Relaxed structures: MnAu8Cu2

In MnAu8Cu2, a fraction x of the Au atoms was replaced by Ag. Every composition used one cell of 11 atoms with 8 of these sites, and the atoms and the lattice relaxed.

MnAg2Au6Cu2 (C2/m), spin-polarized, relaxed in r2SCAN:
{"group": "C2/m", "cell": {"a": 14.311, "b": 4.092, "c": 6.405, "beta": 107.43}, "sites": [["Ag", "4i", 0.1463, 0.5, 0.2021], ["Au", "4i", 0.0426, 0.5, 0.7339], ["Au", "4i", 0.1039, 0, 0.4575], ["Au", "4i", 0.1799, 0, 0.9218], ["Cu", "4i", 0.2221, 0.5, 0.6429], ["Mn", "2a", 0, 0, 0]]}

MnAg4Au4Cu2 (Cm), spin-polarized, relaxed in r2SCAN:
{"group": "Cm", "cell": {"a": 14.346, "b": 4.06, "c": 6.406, "beta": 107.11}, "sites": [["Ag", "2a", 0.1437, 0.5, 0.1988], ["Ag", "2a", 0.183, 0, 0.9206], ["Ag", "2a", 0.4005, 0.5, 0.5357], ["Ag", "2a", 0.4543, 0, 0.2741], ["Au", "2a", 0.0473, 0.5, 0.7365], ["Au", "2a", 0.0994, 0, 0.4555], ["Au", "2a", 0.3193, 0.5, 0.0818], ["Au", "2a", 0.3576, 0, 0.7986], ["Cu", "2a", 0.2246, 0.5, 0.6369], ["Cu", "2a", 0.2727, 0, 0.3668], ["Mn", "2a", 0.4977, 0.5, 0.9947]]}

MnAg7AuCu2 (Cm), spin-polarized, relaxed in r2SCAN:
{"group": "Cm", "cell": {"a": 14.431, "b": 4.015, "c": 6.383, "beta": 106.2}, "sites": [["Ag", "2a", 0.0466, 0.5, 0.7296], ["Ag", "2a", 0.1005, 0, 0.4637], ["Ag", "2a", 0.1421, 0.5, 0.1976], ["Ag", "2a", 0.1811, 0, 0.9174], ["Ag", "2a", 0.315, 0.5, 0.0822], ["Ag", "2a", 0.3566, 0, 0.8002], ["Ag", "2a", 0.4033, 0.5, 0.5402], ["Au", "2a", 0.4533, 0, 0.2644], ["Cu", "2a", 0.2289, 0.5, 0.6305], ["Cu", "2a", 0.2745, 0, 0.3676], ["Mn", "2a", 0.4982, 0.5, 0.0066]]}

MnAg8Cu2 (C2/m), spin-polarized, relaxed in PBEsol:
{"group": "C2/m", "cell": {"a": 14.192, "b": 3.983, "c": 6.316, "beta": 106.69}, "sites": [["Ag", "4i", 0.047, 0.5, 0.7307], ["Ag", "4i", 0.0976, 0, 0.4598], ["Ag", "4i", 0.1409, 0.5, 0.1956], ["Ag", "4i", 0.1826, 0, 0.9176], ["Cu", "4i", 0.2274, 0.5, 0.6317], ["Mn", "2a", 0, 0, 0]]}
